Trigonal SrLa2Hf3O9 from first principles

This crystal was built from SrLa2Ti3O9 (P-3m1) by replacing Ti by Hf.

Method
Structure relaxed by PBEsol in the program VASP. Relaxed separately: the machine-learned potential SevenNet-0.

Computing times, on virtual CPUs of a shared server
Method | k-points | One run
PBEsol (VASP) | 7×7×5 | 3.1 min on 4 CPUs
r2SCAN (VASP) | 7×7×5 | 5.3 min on 6 CPUs
SevenNet-0 | n/a | under 1 s on 1 CPU
One run is the wall time to compute the 15-atom cell from scratch, at fixed geometry with those k-points, plus any analysis of its bands, orbitals and charges, which differs between methods.

A machine-learned potential finds that this structure, once disturbed, distorts and gains at least 41 meV per atom. The density of states is a broadened average over interpolated bands, and can be 20% or more from the value at the Fermi level itself.

Structure
The crystal is trigonal (P-3m1). Its primitive cell in POSCAR format:
SrLa2Hf3O9
1.0
5.8278 0 0
-2.9139 5.047 0
0 0 7.0104
O Hf Sr La
9 3 1 2
Direct
0.6595 0.8298 0.3401
0.3405 0.1702 0.6599
0 0.5 0
0.8298 0.6595 0.6599
0.5 0 0
0.1702 0.3405 0.3401
0.8298 0.1702 0.6599
0.5 0.5 0
0.1702 0.8298 0.3401
0 0 0.5
0.6667 0.3333 0.8374
0.3333 0.6667 0.1626
0 0 0
0.6667 0.3333 0.3555
0.3333 0.6667 0.6445

Properties
Formation energy (eV/atom): PBEsol gives −3.332, SevenNet-0 gives −3.250
Volume per atom (Å³): PBEsol gives 13.75, SevenNet-0 gives 14.22
Density of states within 0.4 eV of E_F (states/eV per atom): PBEsol gives 0.41

It has no band gap in PBEsol, and the states at the Fermi level are mainly Hf d and La f.

Stability
At 0 K, SevenNet-0 finds it unstable, with imaginary vibration at the zone centre (down to 154i cm⁻¹).